Relaxed structures: Ti4Ru5Ge

Films of Ti4Ru5Ge with (101) faces were cut to different thicknesses. Each has the bulk's composition, and bare surfaces. Indices refer to the conventional cell of the ordered crystal (P4/mmm). The in-plane lattice was held at the bulk's, and all atoms relaxed.

Ti4Ru5Ge (P4/mmm), relaxed in PBEsol:
{"group": "P4/mmm", "cell": {"a": 3.044, "c": 15.083}, "sites": [["Ge", "1b", 0, 0, 0.5], ["Ru", "1c", 0.5, 0.5, 0], ["Ru", "2h", 0.5, 0.5, 0.2021], ["Ru", "2h", 0.5, 0.5, 0.4037], ["Ti", "2g", 0, 0, 0.1006], ["Ti", "2g", 0, 0, 0.3025]]}

The (101) surface of Ti4Ru5Ge (P4/mmm), 6.0 Å film, relaxed in r2SCAN:
20
Lattice="15.4732 0 0 0 3.0624 0 0 0 18.3923" pbc="T T F"
Ti 1.318 0 6.663
Ru 9.136 1.531 6.674
Ti 4.496 0 7.313
Ru 12.217 1.531 7.27
Ge 7.418 0 7.58
Ru 15.284 1.531 7.698
Ti 10.373 0 8.136
Ru 2.741 1.531 8.25
Ti 13.372 0 8.757
Ru 5.731 1.531 8.84
Ti 0.889 0 9.635
Ru 8.53 1.531 9.552
Ru 11.52 1.531 10.142
Ti 3.889 0 10.257
Ru 14.451 1.531 10.694
Ge 6.844 0 10.812
Ti 9.765 0 11.08
Ru 2.045 1.531 11.122
Ti 12.944 0 11.729
Ru 5.125 1.531 11.718

The (101) surface of Ti4Ru5Ge (P4/mmm), 6.0 Å film, relaxed in PBEsol:
20
Lattice="15.3869 0 0 0 3.0438 0 0 0 18.3923" pbc="T T F"
Ti 1.313 0 6.668
Ru 9.109 1.522 6.693
Ti 4.473 0 7.314
Ru 12.156 1.522 7.288
Ge 7.377 0 7.576
Ru 15.19 1.522 7.698
Ti 10.324 0 8.156
Ru 2.719 1.522 8.251
Ti 13.301 0 8.772
Ru 5.699 1.522 8.843
Ru 8.483 1.522 9.549
Ti 0.881 0 9.62
Ru 11.463 1.522 10.142
Ti 3.858 0 10.236
Ru 14.379 1.522 10.694
Ge 6.805 0 10.817
Ti 9.709 0 11.078
Ru 2.026 1.522 11.104
Ti 12.869 0 11.724
Ru 5.073 1.522 11.699

The (101) surface of Ti4Ru5Ge (P4/mmm), 9.0 Å film, relaxed in r2SCAN:
30
Lattice="15.4732 0 0 0 3.0624 0 0 0 21.3761" pbc="T T F"
Ti 1.309 0 6.601
Ru 9.177 1.531 6.687
Ti 4.498 0 7.23
Ru 12.216 1.531 7.303
Ge 7.438 0 7.557
Ru 15.279 1.531 7.683
Ti 10.364 0 8.197
Ru 2.728 1.531 8.222
Ti 13.353 0 8.801
Ru 5.67 1.531 8.807
Ti 0.868 0 9.537
Ru 8.491 1.531 9.526
Ru 11.543 1.531 10.136
Ti 3.905 0 10.163
Ge 6.828 0 10.688
Ru 14.564 1.531 10.688
Ti 9.75 0 11.213
Ru 2.112 1.531 11.24
Ti 12.788 0 11.839
Ru 5.164 1.531 11.851
Ti 0.303 0 12.575
Ru 7.985 1.531 12.569
Ti 3.292 0 13.179
Ru 10.927 1.531 13.154
Ru 13.85 1.531 13.693
Ge 6.217 0 13.819
Ti 9.158 0 14.146
Ru 1.44 1.531 14.073
Ru 4.479 1.531 14.689
Ti 12.346 0 14.775

The (101) surface of Ti4Ru5Ge (P4/mmm), 9.0 Å film, relaxed in PBEsol:
30
Lattice="15.3869 0 0 0 3.0438 0 0 0 21.3761" pbc="T T F"
Ti 1.31 0 6.627
Ru 9.145 1.522 6.71
Ti 4.469 0 7.249
Ru 12.153 1.522 7.325
Ge 7.392 0 7.556
Ru 15.187 1.522 7.697
Ti 10.314 0 8.216
Ru 2.706 1.522 8.245
Ti 13.285 0 8.821
Ru 5.64 1.522 8.823
Ti 0.865 0 9.542
Ru 8.45 1.522 9.525
Ru 11.485 1.522 10.136
Ti 3.881 0 10.17
Ge 6.79 0 10.688
Ru 14.483 1.522 10.688
Ti 9.699 0 11.206
Ru 2.094 1.522 11.24
Ti 12.714 0 11.835
Ru 5.13 1.522 11.851
Ti 0.295 0 12.555
Ru 7.94 1.522 12.553
Ru 10.873 1.522 13.131
Ti 3.266 0 13.16
Ru 13.78 1.522 13.679
Ge 6.187 0 13.82
Ti 9.111 0 14.127
Ru 1.426 1.522 14.051
Ti 12.269 0 14.749
Ru 4.434 1.522 14.666

The (101) surface of Ti4Ru5Ge (P4/mmm), 11.9 Å film, relaxed in r2SCAN:
40
Lattice="15.4732 0 0 0 3.0624 0 0 0 24.3598" pbc="T T F"
Ti 1.309 0 6.579
Ru 9.185 1.531 6.682
Ti 4.516 0 7.203
Ru 12.216 1.531 7.296
Ge 7.441 0 7.538
Ru 15.271 1.531 7.678
Ti 10.363 0 8.198
Ru 2.721 1.531 8.203
Ti 13.34 0 8.801
Ru 5.655 1.531 8.803
Ti 0.855 0 9.504
Ru 8.478 1.531 9.509
Ti 3.89 0 10.116
Ru 11.543 1.531 10.125
Ge 6.832 0 10.682
Ru 14.567 1.531 10.697
Ti 9.741 0 11.225
Ru 2.108 1.531 11.265
Ti 12.76 0 11.851
Ru 5.103 1.531 11.853
Ti 0.289 0 12.509
Ru 7.946 1.531 12.507
Ti 3.309 0 13.135
Ru 10.942 1.531 13.095
Ge 6.218 0 13.678
Ru 13.956 1.531 13.663
Ti 9.16 0 14.244
Ru 1.507 1.531 14.235
Ti 12.195 0 14.856
Ru 4.572 1.531 14.85
Ti 15.183 0 15.559
Ru 7.395 1.531 15.557
Ti 2.687 0 16.161
Ru 10.329 1.531 16.157
Ru 13.252 1.531 16.682
Ge 5.608 0 16.822
Ru 0.834 1.531 17.064
Ti 8.534 0 17.157
Ru 3.864 1.531 17.678
Ti 11.741 0 17.78

The (101) surface of Ti4Ru5Ge (P4/mmm), 11.9 Å film, relaxed in PBEsol:
40
Lattice="15.3869 0 0 0 3.0438 0 0 0 24.3598" pbc="T T F"
Ti 1.3 0 6.617
Ru 9.149 1.522 6.714
Ti 4.472 0 7.229
Ru 12.152 1.522 7.328
Ge 7.397 0 7.555
Ru 15.17 1.522 7.701
Ti 10.314 0 8.227
Ru 2.694 1.522 8.235
Ti 13.272 0 8.836
Ru 5.625 1.522 8.825
Ti 0.853 0 9.524
Ru 8.438 1.522 9.52
Ti 3.86 0 10.13
Ru 11.483 1.522 10.135
Ge 6.791 0 10.683
Ru 14.484 1.522 10.704
Ti 9.692 0 11.23
Ru 2.092 1.522 11.275
Ti 12.691 0 11.858
Ru 5.072 1.522 11.858
Ti 0.286 0 12.502
Ru 7.905 1.522 12.502
Ti 3.285 0 13.13
Ru 10.885 1.522 13.085
Ge 6.186 0 13.677
Ru 13.88 1.522 13.655
Ti 9.117 0 14.23
Ru 1.494 1.522 14.225
Ti 12.124 0 14.836
Ru 4.539 1.522 14.84
Ti 15.092 0 15.524
Ru 7.352 1.522 15.534
Ti 2.663 0 16.133
Ru 10.283 1.522 16.124
Ru 13.194 1.522 16.658
Ge 5.58 0 16.805
Ru 0.825 1.522 17.032
Ti 8.505 0 17.131
Ru 3.828 1.522 17.646
Ti 11.677 0 17.742
